Crystal record: CaNb2O6 (R3)

This crystal was modelled from PbNb2O6 (R3) by replacing Pb by Ca.

Method
We optimised the atoms and lattice with plane-wave PBEsol in VASP, keeping the symmetry. We then ran the hybrid HSE06@PBE (GPAW) on the result. For comparison we relaxed it with the machine-learned potential MACE-MPA-0.

Computing times, on virtual CPUs of a shared server
Method | k-points | One run
PBEsol (VASP) | 3×3×3 | not given
r2SCAN (GPAW) | 3×3×3 | 32 min on 8 CPUs
HSE06@PBE (GPAW) | 2×2×2 | 2.7 min on 8 CPUs
MACE-MPA-0 | n/a | under 1 s on 1 CPU
One run is the wall time to compute the 27-atom cell from scratch, at fixed geometry with those k-points, plus any analysis of its bands, orbitals and charges, which differs between methods.

A machine-learned potential finds that this structure, once disturbed, distorts and gains at least 10 meV per atom. In PBEsol, the conduction edge lies off the points of symmetry and was only roughly located, which at times puts the electron mass 10% or more off.

Structure
Trigonal, R3 (No. 146, hexagonal axes), with a = 10.242 Å, c = 11.316 Å
O 9b (0.0015, 0.2685, 0.3214), 9b (0.2692, 0.2667, 0.3279), 9b (0.0935, 0.1878, 0.1296), 9b (0.3793, 0.1910, 0.1164), 9b (0.1891, 0.0949, 0.5208), 9b (0.5222, 0.0474, 0.1991)
Nb 9b (0.0186, 0.3355, 0.1416), 9b (0.3152, 0.3314, 0.1744)
Ca 3a (0, 0, 0.9959), 3a (0, 0, 0.6525), 3a (0, 0, 0.3190)

Nb has 6 O at 1.83 to 2.13 Å.

Properties
Property | PBEsol | HSE06@PBE | MACE-MPA-0
Band gap (eV) | 3.10 | 5.10 | n/a
Formation energy (eV/atom) | −2.873 | n/a | −2.835
Volume per atom (Å³) | 12.69 | n/a | 13.74
Harmonic-mean electron mass (m_e) | 2.347 | n/a | n/a

In PBEsol the valence edge is mainly O p; the conduction edge is mainly Nb d.

Experiment
A sample of this composition has been made, with a cell that fits Pbcn (Feng et al., 2021).

Stability
At 0 K, MACE-MPA-0 finds it unstable, with imaginary vibration at the zone centre (down to 77i cm⁻¹).